Computed properties of K3TaNbSbO9 (Amm2)

K3TaNbSbO9 was derived from K3TaNb2O9 (Cmmm; itself made from KNbO3 by substitution) by replacing 50% of the Nb by Sb in an ordered pattern.

How was it computed?
Quantum ESPRESSO relaxed the cell in PBEsol, with GBRV 1.5 ultrasoft PBEsol pseudopotentials, cutoffs of 50 Ry for the orbitals and 400 Ry for the density, and Gaussian smearing of 0.02 eV. That geometry also served for the hybrid HSE06@PBE (GPAW). A copy was also relaxed with the machine-learned potential MACE-MPA-0.

Computing times, on virtual CPUs of a shared server
Method | k-points | One run
PBEsol (Quantum ESPRESSO) | 5×5×6 | 3.9 min on 8 CPUs
HSE06@PBE (GPAW) | 3×3×3 | not given
MACE-MPA-0 | n/a | under 1 s on 1 CPU
One run is the wall time to compute the 15-atom cell from scratch, at fixed geometry with those k-points, plus any analysis of its bands, orbitals and charges, which differs between methods.

The HSE06@PBE k-mesh misses a band edge, which was reached by a step of 0.12 eV along the PBEsol bands.

Where are the atoms?
The crystal is orthorhombic (Amm2). Its primitive cell in fractional coordinates:
a, b, c = 8.896, 8.896, 3.99 Å; α, β, γ = 90°, 90°, 143.13°
O 0.0008 0.5003 0.5
O 0.6666 0.3334 0
O 0.4997 0.9992 0.5
O 0.3327 0.1666 0.5
O 0.9988 0.0012 0
O 0.8334 0.6673 0.5
O 0.6666 0.8333 0.5
O 0.3345 0.6655 0
O 0.1667 0.3334 0.5
K 0.8335 0.1665 0
K 0.1673 0.8327 0
K 0.4992 0.5008 0
Sb 0.6666 0.3334 0.5
Nb 0.3334 0.6666 0.5
Ta 0.0001 0.9999 0.5

What does the calculation predict?
Property | Method and value
Band gap (eV) | PBEsol gives 2.34, HSE06@PBE gives 4.13
Formation energy (eV/atom) | PBEsol gives −2.326, MACE-MPA-0 gives −2.367
Volume per atom (Å³) | PBEsol gives 12.63, MACE-MPA-0 gives 13.13

In PBEsol the gap is indirect; the valence edge is mainly O p; the conduction edge is mainly Sb s and O p.

What is known of its stability?
At 0 K, MACE-MPA-0 finds it unstable, with imaginary vibration at the zone centre (down to 147i cm⁻¹).